Relaxed structures: CdSnAs2

Films of CdSnAs2 with (11-20) faces were cut to different thicknesses. Each has the bulk's composition, and bare surfaces. Indices refer to the conventional cell of the ordered crystal (R-3m). On the cubic axes of the simpler crystal in which Cd and Sn aren't told apart, (11-20) is of the type {110}. The in-plane lattice was held at the bulk's, and all atoms relaxed.

The (11-20) surface of CdSnAs2 (R-3m), 4.0 Å film, relaxed in r2SCAN (VASP):
8
Lattice="6.9916 0.0277 0 -2.3111 6.5262 0 0 0 14.9922" pbc="T T F"
As 0.425 1.781 5.793
As 4.255 4.773 5.793
Cd 2.34 3.277 6.351
Sn -1.156 3.263 7.29
Sn 0 0 7.703
Cd 3.496 0.014 8.641
As 5.411 1.51 9.199
As -0.73 5.044 9.199

The (11-20) surface of CdSnAs2 (R-3m), 4.0 Å film, relaxed in PBEsol (GPAW):
8
Lattice="6.8689 -0.0047 0 -2.3007 6.4968 0 0 0 14.9922" pbc="T T F"
As 0.421 1.698 5.784
As 4.147 4.794 5.784
Cd 2.284 3.246 6.318
Sn -1.15 3.248 7.222
Sn 0 0 7.77
Cd 3.434 -0.002 8.674
As 5.297 1.546 9.208
As -0.729 4.947 9.208

The (11-20) surface of CdSnAs2 (R-3m), 6.0 Å film, relaxed in r2SCAN (VASP):
12
Lattice="6.9916 0.0277 0 -2.3111 6.5262 0 0 0 16.9845" pbc="T T F"
Sn -1.156 3.263 6.469
Cd 3.496 0.014 6.705
As 1.317 1.596 6.697
As 3.363 4.958 6.697
Sn 0 0 8.492
As 4.892 1.748 8.492
Cd 2.34 3.277 8.492
As -0.211 4.806 8.492
Cd 3.496 0.014 10.28
As 1.317 1.596 10.287
As 3.363 4.958 10.287
Sn -1.156 3.263 10.515

The (11-20) surface of CdSnAs2 (R-3m), 6.0 Å film, relaxed in PBEsol (GPAW):
12
Lattice="6.8689 -0.0047 0 -2.3007 6.4968 0 0 0 16.9845" pbc="T T F"
Sn -1.15 3.248 6.438
Cd 3.434 -0.002 6.697
As 1.294 1.604 6.68
As 3.274 4.888 6.68
Sn 0 0 8.492
As 4.771 1.726 8.492
Cd 2.284 3.246 8.492
As -0.203 4.766 8.492
Cd 3.434 -0.002 10.288
As 1.294 1.604 10.304
As 3.274 4.888 10.304
Sn -1.15 3.248 10.547

The (11-20) surface of CdSnAs2 (R-3m), 8.0 Å film, relaxed in r2SCAN (VASP):
16
Lattice="6.9916 0.0277 0 -2.3111 6.5262 0 0 0 18.9767" pbc="T T F"
As 1.17 1.584 6.438
As 3.511 4.97 6.438
Cd 3.496 0.014 6.691
Sn -1.156 3.263 6.665
Cd 2.34 3.277 8.237
Sn 0 0 8.264
As 4.733 1.662 8.505
As -0.052 4.892 8.505
As 1.104 1.629 10.472
As 3.577 4.925 10.472
Cd 3.496 0.014 10.739
Sn -1.156 3.263 10.712
Sn 0 0 12.311
Cd 2.34 3.277 12.286
As 4.666 1.707 12.539
As 0.014 4.847 12.539

The (11-20) surface of CdSnAs2 (R-3m), 8.0 Å film, relaxed in PBEsol (GPAW):
16
Lattice="6.8689 -0.0047 0 -2.3007 6.4968 0 0 0 18.9767" pbc="T T F"
As 1.197 1.563 6.467
As 3.371 4.929 6.467
Sn -1.15 3.248 6.636
Cd 3.434 -0.002 6.671
Sn 0 0 8.293
Cd 2.284 3.246 8.31
As 4.61 1.645 8.525
As -0.041 4.848 8.525
As 1.109 1.599 10.452
As 3.459 4.893 10.452
Cd 3.434 -0.002 10.667
Sn -1.15 3.248 10.684
Sn 0 0 12.341
Cd 2.284 3.246 12.306
As 4.522 1.681 12.51
As 0.046 4.811 12.51
